Relaxed structures: ScPb2SbO6

Biaxial strain was applied to ScPb2SbO6 in the (100) plane. Positive strain is tensile. Indices refer to the conventional cell of the ordered crystal (P4/mmm). The atoms and the rest of the lattice relaxed, so that the only stress is the imposed one.

ScPb2SbO6 (P4/mmm), unstable to distortion according to a learned potential, relaxed in r2SCAN:
{"group": "P4/mmm", "cell": {"a": 5.731, "c": 4.073}, "sites": [["O", "1b", 0, 0, 0.5], ["O", "1d", 0.5, 0.5, 0.5], ["O", "4j", 0.24, 0.24, 0], ["Pb", "2e", 0, 0.5, 0.5], ["Sb", "1a", 0, 0, 0], ["Sc", "1c", 0.5, 0.5, 0]]}

ScPb2SbO6 (P4/mmm), unstable to distortion according to a learned potential, relaxed in r2SCAN+rVV10:
{"group": "P4/mmm", "cell": {"a": 5.713, "c": 4.061}, "sites": [["O", "1b", 0, 0, 0.5], ["O", "1d", 0.5, 0.5, 0.5], ["O", "4j", 0.2403, 0.2403, 0], ["Pb", "2e", 0, 0.5, 0.5], ["Sb", "1a", 0, 0, 0], ["Sc", "1c", 0.5, 0.5, 0]]}

ScPb2SbO6 (P4/mmm), +1.2% biaxial strain in the (100) plane, relaxed in r2SCAN:
{"group": "Pmmm", "cell": {"a": 4.121, "b": 5.681, "c": 5.8}, "sites": [["O", "1d", 0.5, 0, 0.5], ["O", "1f", 0.5, 0.5, 0], ["O", "4u", 0, 0.259, 0.239], ["Pb", "1b", 0.5, 0, 0], ["Pb", "1h", 0.5, 0.5, 0.5], ["Sb", "1e", 0, 0.5, 0], ["Sc", "1c", 0, 0, 0.5]]}

ScPb2SbO6 (P4/mmm), +1.2% biaxial strain in the (100) plane, relaxed in PBE:
{"group": "Pmmm", "cell": {"a": 4.168, "b": 5.734, "c": 5.854}, "sites": [["O", "1d", 0.5, 0, 0.5], ["O", "1f", 0.5, 0.5, 0], ["O", "4u", 0, 0.2582, 0.2397], ["Pb", "1b", 0.5, 0, 0], ["Pb", "1h", 0.5, 0.5, 0.5], ["Sb", "1e", 0, 0.5, 0], ["Sc", "1c", 0, 0, 0.5]]}

ScPb2SbO6 (P4/mmm), +1.2% biaxial strain in the (100) plane, relaxed in r2SCAN+rVV10:
{"group": "Pmmm", "cell": {"a": 4.11, "b": 5.662, "c": 5.781}, "sites": [["O", "1d", 0.5, 0, 0.5], ["O", "1f", 0.5, 0.5, 0], ["O", "4u", 0, 0.2587, 0.2392], ["Pb", "1b", 0.5, 0, 0], ["Pb", "1h", 0.5, 0.5, 0.5], ["Sb", "1e", 0, 0.5, 0], ["Sc", "1c", 0, 0, 0.5]]}

ScPb2SbO6 (P4/mmm), +2.4% biaxial strain in the (100) plane, relaxed in r2SCAN:
{"group": "Pmmm", "cell": {"a": 4.17, "b": 5.632, "c": 5.869}, "sites": [["O", "1d", 0.5, 0, 0.5], ["O", "1f", 0.5, 0.5, 0], ["O", "4u", 0, 0.2581, 0.2379], ["Pb", "1b", 0.5, 0, 0], ["Pb", "1h", 0.5, 0.5, 0.5], ["Sb", "1e", 0, 0.5, 0], ["Sc", "1c", 0, 0, 0.5]]}

ScPb2SbO6 (P4/mmm), +2.4% biaxial strain in the (100) plane, relaxed in PBE:
{"group": "Pmmm", "cell": {"a": 4.217, "b": 5.685, "c": 5.924}, "sites": [["O", "1d", 0.5, 0, 0.5], ["O", "1f", 0.5, 0.5, 0], ["O", "4u", 0, 0.2573, 0.2387], ["Pb", "1b", 0.5, 0, 0], ["Pb", "1h", 0.5, 0.5, 0.5], ["Sb", "1e", 0, 0.5, 0], ["Sc", "1c", 0, 0, 0.5]]}

ScPb2SbO6 (P4/mmm), +2.4% biaxial strain in the (100) plane, relaxed in r2SCAN+rVV10:
{"group": "Pmmm", "cell": {"a": 4.158, "b": 5.613, "c": 5.85}, "sites": [["O", "1d", 0.5, 0, 0.5], ["O", "1f", 0.5, 0.5, 0], ["O", "4u", 0, 0.2578, 0.2382], ["Pb", "1b", 0.5, 0, 0], ["Pb", "1h", 0.5, 0.5, 0.5], ["Sb", "1e", 0, 0.5, 0], ["Sc", "1c", 0, 0, 0.5]]}

ScPb2SbO6 (P4/mmm), +3.6% biaxial strain in the (100) plane, relaxed in r2SCAN:
{"group": "Pmmm", "cell": {"a": 4.219, "b": 5.586, "c": 5.938}, "sites": [["O", "1d", 0.5, 0, 0.5], ["O", "1f", 0.5, 0.5, 0], ["O", "4u", 0, 0.2571, 0.2368], ["Pb", "1b", 0.5, 0, 0], ["Pb", "1h", 0.5, 0.5, 0.5], ["Sb", "1e", 0, 0.5, 0], ["Sc", "1c", 0, 0, 0.5]]}

ScPb2SbO6 (P4/mmm), +3.6% biaxial strain in the (100) plane, relaxed in PBE:
{"group": "Pmmm", "cell": {"a": 4.267, "b": 5.638, "c": 5.993}, "sites": [["O", "1d", 0.5, 0, 0.5], ["O", "1f", 0.5, 0.5, 0], ["O", "4u", 0, 0.2564, 0.2377], ["Pb", "1b", 0.5, 0, 0], ["Pb", "1h", 0.5, 0.5, 0.5], ["Sb", "1e", 0, 0.5, 0], ["Sc", "1c", 0, 0, 0.5]]}

ScPb2SbO6 (P4/mmm), +3.6% biaxial strain in the (100) plane, relaxed in r2SCAN+rVV10:
{"group": "Pmmm", "cell": {"a": 4.207, "b": 5.567, "c": 5.918}, "sites": [["O", "1d", 0.5, 0, 0.5], ["O", "1f", 0.5, 0.5, 0], ["O", "4u", 0, 0.2569, 0.2371], ["Pb", "1b", 0.5, 0, 0], ["Pb", "1h", 0.5, 0.5, 0.5], ["Sb", "1e", 0, 0.5, 0], ["Sc", "1c", 0, 0, 0.5]]}

ScPb2SbO6 (P4/mmm), +3.6% biaxial strain in the (100) plane, other dimensions held, relaxed in r2SCAN:
{"group": "Pmmm", "cell": {"a": 4.219, "b": 5.731, "c": 5.938}, "sites": [["O", "1d", 0.5, 0, 0.5], ["O", "1f", 0.5, 0.5, 0], ["O", "4u", 0, 0.2594, 0.237], ["Pb", "1b", 0.5, 0, 0], ["Pb", "1h", 0.5, 0.5, 0.5], ["Sb", "1e", 0, 0.5, 0], ["Sc", "1c", 0, 0, 0.5]]}

ScPb2SbO6 (P4/mmm), +3.6% biaxial strain in the (100) plane, other dimensions held, relaxed in PBE:
{"group": "Pmmm", "cell": {"a": 4.267, "b": 5.785, "c": 5.993}, "sites": [["O", "1d", 0.5, 0, 0.5], ["O", "1f", 0.5, 0.5, 0], ["O", "4u", 0, 0.2586, 0.2379], ["Pb", "1b", 0.5, 0, 0], ["Pb", "1h", 0.5, 0.5, 0.5], ["Sb", "1e", 0, 0.5, 0], ["Sc", "1c", 0, 0, 0.5]]}

ScPb2SbO6 (P4/mmm), +3.6% biaxial strain in the (100) plane, other dimensions held, relaxed in r2SCAN+rVV10:
{"group": "Pmmm", "cell": {"a": 4.207, "b": 5.713, "c": 5.918}, "sites": [["O", "1d", 0.5, 0, 0.5], ["O", "1f", 0.5, 0.5, 0], ["O", "4u", 0, 0.2591, 0.2373], ["Pb", "1b", 0.5, 0, 0], ["Pb", "1h", 0.5, 0.5, 0.5], ["Sb", "1e", 0, 0.5, 0], ["Sc", "1c", 0, 0, 0.5]]}
